Crystal record: LaZnAsN (R3m)

The starting structure is a calculated one from the Alexandria database (agm002108013).

Method
Structure relaxed by r2SCAN in a DFT program. Relaxed separately: the hybrid HSE06.

Computing times, on virtual CPUs of a shared AMD EPYC server
Method | k-points | One run
r2SCAN | 11×11×11 | 71 s on 1 CPU
r2SCAN+D3(BJ)-ATM+SOC | 11×11×11 | 2.7 min on 2 CPUs
HSE06 | 9×9×9 | 45 s on 6 CPUs
HSEsol+SOC | 9×9×9 | 2.8 min on 16 CPUs
One run is the wall time to compute the 4-atom cell from scratch, at fixed geometry with those k-points, plus any analysis of its bands, orbitals and charges, which differs between methods.

The plasma energy is the unscreened one, from the bands' slopes on the Fermi surface, which was sampled on a fine grid of its own, and not on the k-mesh. It is not the plasmon's energy, which is shifted by transitions between bands. Among metals that have been measured, Drude fits to optical data mostly come within 10% of such values for simple and noble metals. They are up to about 40% lower for transition metals and their compounds, and lower still for strongly correlated ones. The mean over directions is a root mean square. The resistivity is only the part that phonons cause in a perfect, ordered crystal, by the Boltzmann equation with harmonic phonons and no thermal expansion. In tests, half of 74 compounds measured 1.1 to 2 times r2SCAN's value, or 1.2 to 2.1 times PBEsol's, in part from their defects. A quarter measured more, carbides often several times as much, and a few about a third less than was computed. With a mean free path under about 3 nm a real metal's resistivity begins to saturate. That is left out, and may be why PBEsol puts titanium's and vanadium's about 25% high. Vanadium's is 60% high in r2SCAN, which makes its coupling too strong. The mean over directions is the inverse of the mean conductivity, and is near a polycrystal's value. HSE06 tends to make a metal's bands too wide and its moments too large, so a GGA is often nearer to measurement.

Structure
Trigonal, R3m (No. 160, hexagonal axes), with a = 3.983 Å, c = 18.134 Å
N 3a (0, 0, 0.3006)
Zn 3a (0, 0, 0.1950)
As 3a (0, 0, 0.8033)
La 3a (0, 0, 0.0005)

Properties
Method | Formation energy (eV/atom) | Volume per atom (Å³) | Resistivity from phonons at 300 K (mean over directions), in μΩ cm | Drude plasma energy (mean over directions), in eV
r2SCAN | −0.876 | 20.76 | 73.3 | 3.26
HSE06 | −0.758 | 21.06 | n/a | n/a

It has no band gap in r2SCAN, and the states at the Fermi level are mainly As p and N p. It has none in HSE06 or HSEsol+SOC either.

Stability
At 0 K, r2SCAN finds no imaginary vibration in a supercell of 256 atoms.